Computed properties of NbMoSe3Te (Pmn21)

The starting structure is that of MoSe2 (P6_3/mmc), with 1/4 of the Se replaced by Te and 1/2 of the Mo replaced by Nb in one ordered arrangement.

How was it computed?
The geometry is from r2SCAN+D3(BJ) (our DFT code, 500 eV cutoff) under symmetry constraints. Single-point runs followed with the hybrid HSE06+D3(BJ) (our DFT code) and the hybrid HISS (our DFT code). Values from rVV10 (our DFT code) follow a separate relaxation.

Computing times, on virtual CPUs of a shared AMD EPYC server
Method | k-points | One run
r2SCAN+D3(BJ) (our DFT code) | 9×5×2 | 2 min on 1 CPU
rVV10 (our DFT code) | 9×5×2 | 69 s on 1 CPU
MS-PBEl (VASP) | 9×5×2 | not given
r2SCAN+rVV10 (VASP) | 9×5×2 | not given
HSE06+D3(BJ) (our DFT code) | 9×5×2 | 3.2 min on 6 CPUs
HISS (our DFT code) | 9×5×2 | 92 s on 6 CPUs
One run is the wall time to compute the 12-atom cell from scratch, at fixed geometry with those k-points, plus any analysis of its bands, orbitals and charges, which differs between methods.

HSE06+D3(BJ) tends to make a metal's bands too wide and its moments too large, so a GGA is often nearer to measurement. HISS tends to make a metal's bands too wide and its moments too large, so a GGA is often nearer to measurement. HISS is a doubly range-separated hybrid on PBE, with exact exchange only at middle range. The density of states is a broadened average over interpolated bands, and can be 20% or more from the value at the Fermi level itself.

Where are the atoms?
The crystal is orthorhombic (Pmn21). Its primitive cell in POSCAR format:
NbMoSe3Te
1.0
3.4369 0 0
0 5.9517 0
0 0 13.1932
Se Nb Mo Te
6 2 2 2
Direct
0 0.0689 0.8787
0.5 0.9311 0.3787
0 0.0728 0.6282
0.5 0.9272 0.1282
0.5 0.5828 0.8744
0 0.4172 0.3744
0 0.4014 0.755
0.5 0.5986 0.255
0.5 0.9175 0.7528
0 0.0825 0.2528
0.5 0.5813 0.6109
0 0.4187 0.1109

What is known of its stability?
At 0 K, rVV10 finds no imaginary vibration at the zone centre.

What does the calculation predict?
Property | Method and value
Formation energy (eV/atom) | r2SCAN+D3(BJ) gives −0.721, rVV10 gives −0.564
Volume per atom (Å³) | r2SCAN+D3(BJ) gives 22.49, rVV10 gives 23.43
Bulk modulus (GPa) | rVV10 gives 43
Density of states within 0.4 eV of E_F (states/eV per atom) | r2SCAN+D3(BJ) gives 0.61, HSE06+D3(BJ) gives 0.48, rVV10 gives 0.69, HISS gives 0.45
Shear modulus (GPa) | rVV10 gives 22
Highest phonon at Γ (cm⁻¹) | rVV10 gives 287

It has no band gap in r2SCAN+D3(BJ), and the states at the Fermi level are mainly Nb d, Mo d and Se p. It has none in HSE06+D3(BJ) or HISS either.